Relaxed structures: MoVS3Te

One point defect at a time was put into MoVS3Te: S vacancy (site 3 of 3); S-on-Te antisite. The perfect cell has 36 atoms. Its lattice was held, and the atoms relaxed.

MoVS3Te (P-6m2), spin-polarized, relaxed in r2SCAN+D3(BJ):
{"group": "P-6m2", "cell": {"a": 3.253, "c": 25.268}, "sites": [["Mo", "1e", "2/3", "1/3", 0], ["Mo", "1f", "2/3", "1/3", 0.5], ["S", "2h", "1/3", "2/3", 0.0604], ["S", "2i", "2/3", "1/3", 0.1813], ["S", "2i", "2/3", "1/3", 0.2965], ["Te", "2h", "1/3", "2/3", 0.4239], ["V", "2h", "1/3", "2/3", 0.2387]]}

MoVS3Te (P-6m2), spin-polarized, relaxed in rVV10:
{"group": "P-6m2", "cell": {"a": 3.298, "c": 25.354}, "sites": [["Mo", "1c", "1/3", "2/3", 0], ["Mo", "1d", "1/3", "2/3", 0.5], ["S", "2h", "1/3", "2/3", 0.1804], ["S", "2h", "1/3", "2/3", 0.2964], ["S", "2i", "2/3", "1/3", 0.0611], ["Te", "2i", "2/3", "1/3", 0.4224], ["V", "2i", "2/3", "1/3", 0.2381]]}

A neutral S vacancy (site 3 of 3) in MoVS3Te (P-6m2), 36-atom cell, spin-polarized, relaxed in r2SCAN+D3(BJ):
{"group": "P31m", "cell": {"a": 5.635, "c": 25.268}, "sites": [["Mo", "1a", 0, 0, 0.5], ["Mo", "1a", 0, 0, 0.9971], ["Mo", "2b", "1/3", "2/3", 0.4995], ["Mo", "2b", "1/3", "2/3", 0.9973], ["S", "1a", 0, 0, 0.2366], ["S", "1a", 0, 0, 0.7019], ["S", "1a", 0, 0, 0.8171], ["S", "2b", "1/3", "2/3", 0.1741], ["S", "2b", "1/3", "2/3", 0.2999], ["S", "2b", "1/3", "2/3", 0.7019], ["S", "2b", "1/3", "2/3", 0.8171], ["S", "3c", 0, 0.6664, 0.9368], ["S", "3c", 0, 0.6675, 0.0576], ["Te", "3c", 0, 0.6661, 0.5757], ["Te", "3c", 0, 0.6681, 0.4237], ["V", "3c", 0, 0.5947, 0.2369], ["V", "3c", 0, 0.6667, 0.7597]]}

A neutral S vacancy (site 3 of 3) in MoVS3Te (P-6m2), 36-atom cell, spin-polarized, relaxed in rVV10:
{"group": "P31m", "cell": {"a": 5.712, "c": 25.354}, "sites": [["Mo", "1a", 0, 0, 0.4989], ["Mo", "1a", 0, 0, 0.9971], ["Mo", "2b", "1/3", "2/3", 0.4984], ["Mo", "2b", "1/3", "2/3", 0.9972], ["S", "1a", 0, 0, 0.2525], ["S", "1a", 0, 0, 0.7014], ["S", "1a", 0, 0, 0.8173], ["S", "2b", "1/3", "2/3", 0.1751], ["S", "2b", "1/3", "2/3", 0.298], ["S", "2b", "1/3", "2/3", 0.7014], ["S", "2b", "1/3", "2/3", 0.8173], ["S", "3c", 0, 0.6665, 0.936], ["S", "3c", 0, 0.6673, 0.0583], ["Te", "3c", 0, 0.6662, 0.5761], ["Te", "3c", 0, 0.6681, 0.4213], ["V", "3c", 0, 0.6052, 0.2359], ["V", "3c", 0, 0.6666, 0.7596]]}

A neutral S-on-Te antisite in MoVS3Te (P-6m2), 36-atom cell, spin-polarized, relaxed in r2SCAN+D3(BJ):
{"group": "P31m", "cell": {"a": 5.635, "c": 25.268}, "sites": [["Mo", "3c", 0, 0.3255, 0.5018], ["Mo", "3c", 0, 0.3333, 0.0002], ["S", "1a", 0, 0, 0.0606], ["S", "1a", 0, 0, 0.5609], ["S", "1a", 0, 0, 0.9397], ["S", "2b", "1/3", "2/3", 0.0606], ["S", "2b", "1/3", "2/3", 0.9397], ["S", "3c", 0, 0.3316, 0.7029], ["S", "3c", 0, 0.3333, 0.1819], ["S", "3c", 0, 0.3337, 0.2972], ["S", "3c", 0, 0.3338, 0.8183], ["Te", "1a", 0, 0, 0.4231], ["Te", "2b", "1/3", "2/3", 0.4262], ["Te", "2b", "1/3", "2/3", 0.5778], ["V", "1a", 0, 0, 0.2395], ["V", "1a", 0, 0, 0.7611], ["V", "2b", "1/3", "2/3", 0.2394], ["V", "2b", "1/3", "2/3", 0.7605]]}

A neutral S-on-Te antisite in MoVS3Te (P-6m2), 36-atom cell, spin-polarized, relaxed in rVV10:
{"group": "P31m", "cell": {"a": 5.712, "c": 25.354}, "sites": [["Mo", "3c", 0, 0.3252, 0.502], ["Mo", "3c", 0, 0.3333, 0.0001], ["S", "1a", 0, 0, 0.0612], ["S", "1a", 0, 0, 0.5618], ["S", "1a", 0, 0, 0.939], ["S", "2b", "1/3", "2/3", 0.0612], ["S", "2b", "1/3", "2/3", 0.939], ["S", "3c", 0, 0.3318, 0.7029], ["S", "3c", 0, 0.3333, 0.1811], ["S", "3c", 0, 0.3336, 0.2972], ["S", "3c", 0, 0.3336, 0.8189], ["Te", "1a", 0, 0, 0.4217], ["Te", "2b", "1/3", "2/3", 0.425], ["Te", "2b", "1/3", "2/3", 0.5797], ["V", "1a", 0, 0, 0.2389], ["V", "1a", 0, 0, 0.7614], ["V", "2b", "1/3", "2/3", 0.2388], ["V", "2b", "1/3", "2/3", 0.761]]}
